Orthorhombic VTaGe2 from first principles

This crystal was built from TiTaGe2 (Pmm2; itself made from TiSi by substitution) by replacing Ti by V.

How was it computed?
We optimised the atoms and lattice with plane-wave PBEsol in VASP, keeping the symmetry. For comparison we relaxed it with PW91 (GPAW).

Computing times, on virtual CPUs of a shared server
Method | k-points | One run
PBEsol (VASP) | 12×8×7 | not given
PW91 (GPAW) | 12×8×7 | 1.9 min on 2 CPUs
MS2 (GPAW) | 12×8×7 | 6.1 min on 2 CPUs
One run is the wall time to compute the 4-atom cell from scratch, at fixed geometry with those k-points, plus any analysis of its bands, orbitals and charges, which differs between methods.

The density of states is a broadened average over interpolated bands, and can be 20% or more from the value at the Fermi level itself. The Fermi velocity is from interpolated bands, which at times puts it 10 to 20% too low.

What does the calculation predict?
Property | Method and value
Formation energy (eV/atom) | PBEsol gives −0.205
Volume per atom (Å³) | PBEsol gives 15.30, PW91 gives 15.90
Density of states at E_F (states/eV per atom) | PBEsol gives 0.52, PW91 gives 0.56
Mean Fermi velocity (10⁵ m/s) | PBEsol gives 4.4, PW91 gives 4.1

It has no band gap in PBEsol, and the states at the Fermi level are mainly V d and Ta d. The machine-learned potential SevenNet-l3i5 has no result, as it relaxes the parent to another structure.

Where are the atoms?
The crystal is orthorhombic, Pmm2 (No. 25), with a = 3.088 Å, b = 4.025 Å, c = 4.922 Å. Its sites are V 1a (0, 0, 0.978); Ge 1b (0, 1/2, 0.646), 1d (1/2, 1/2, 0.111); Ta 1c (1/2, 0, 0.469).